Crystal record: W3MoGe2Si6 (C2/m)

The starting structure is that of WSi2 (I4/mmm), with 1/4 of the W replaced by Mo and 1/4 of the Si replaced by Ge in one ordered arrangement.

The geometry is from r2SCAN (VASP, 500 eV cutoff) under symmetry constraints. Values from PBE (VASP) and the machine-learned potential PET-OMat-S follow a separate relaxation.

Computing times, on virtual CPUs of a shared server
Method | k-points | One run
r2SCAN (VASP) | 11×11×3 | not given
r2SCAN (GPAW) | 11×11×3 | 8.4 min on 8 CPUs
PBE (VASP) | 11×11×3 | not given
SCAN (VASP) | 11×11×3 | not given
PET-OMat-S | n/a | under 1 s on 1 CPU
One run is the wall time to compute the 12-atom cell from scratch, at fixed geometry with those k-points, plus any analysis of its bands, orbitals and charges, which differs between methods.

The density of states is a broadened average over interpolated bands, and can be 20% or more from the value at the Fermi level itself.

The crystal is monoclinic (C2/m). Its primitive cell in extended XYZ format, in Å:
12
Lattice="1.2392 -1.6197 4.083 1.2392 1.6197 4.083 -12.5333 0 0.026" pbc="T T T"
Si -9.172 0 4.054
Si -0.883 0 4.138
Si -4.219 0 0.011
Si -3.369 0 6.153
Si -6.686 0 2.039
Si -5.836 0 8.181
Ge -10.826 0 2.057
Ge 0.771 0 6.135
Mo -5.028 0 4.096
W -7.485 0 6.133
W 0 0 0
W -2.57 0 2.059

Property | r2SCAN | PBE | PET-OMat-S
Formation energy (eV/atom) | −0.220 | −0.254 | −0.250
Volume per atom (Å³) | 13.82 | 14.09 | 14.07
Bulk modulus (GPa) | n/a | n/a | 200
Density of states within 0.4 eV of E_F (states/eV per atom) | 0.12 | 0.17 | n/a

It has no band gap in r2SCAN.

At 0 K, PET-OMat-S finds no imaginary vibration in a supercell of 48 atoms.